Relaxed structures: BaHfAl4

Biaxial strain was applied to BaHfAl4 in the (111) plane. Positive strain is tensile. The atoms and the rest of the lattice relaxed, so that the only stress is the imposed one.

BaHfAl4 (F-43m), -1% biaxial strain in the (111) plane, relaxed in PBE (GPAW):
{"group": "R3m", "cell": {"a": 5.59, "c": 13.971}, "sites": [["Al", "3a", 0, 0, 0.6244], ["Al", "9b", 0.0012, 0.5006, 0.126], ["Ba", "3a", 0, 0, 0.9994], ["Hf", "3a", 0, 0, 0.2483]]}

BaHfAl4 (F-43m), +1% biaxial strain in the (111) plane, relaxed in PBE (GPAW):
{"group": "R3m", "cell": {"a": 5.703, "c": 13.709}, "sites": [["Al", "3a", 0, 0, 0.3758], ["Al", "9b", 0.1681, 0.3361, 0.2088], ["Ba", "3a", 0, 0, 0.9994], ["Hf", "3a", 0, 0, 0.7486]]}

BaHfAl4 (F-43m), +2% biaxial strain in the (111) plane, relaxed in PBE (GPAW):
{"group": "R3m", "cell": {"a": 5.759, "c": 13.6}, "sites": [["Al", "3a", 0, 0, 0.3758], ["Al", "9b", 0.1685, 0.3371, 0.2094], ["Ba", "3a", 0, 0, 0.9987], ["Hf", "3a", 0, 0, 0.7472]]}

BaHfAl4 (F-43m), +2% biaxial strain in the (111) plane, other dimensions held, relaxed in PBE (GPAW):
{"group": "R3m", "cell": {"a": 5.759, "c": 13.83}, "sites": [["Al", "3a", 0, 0, 0.3759], ["Al", "9b", 0.1683, 0.3365, 0.2089], ["Ba", "3a", 0, 0, 0.9994], ["Hf", "3a", 0, 0, 0.7481]]}
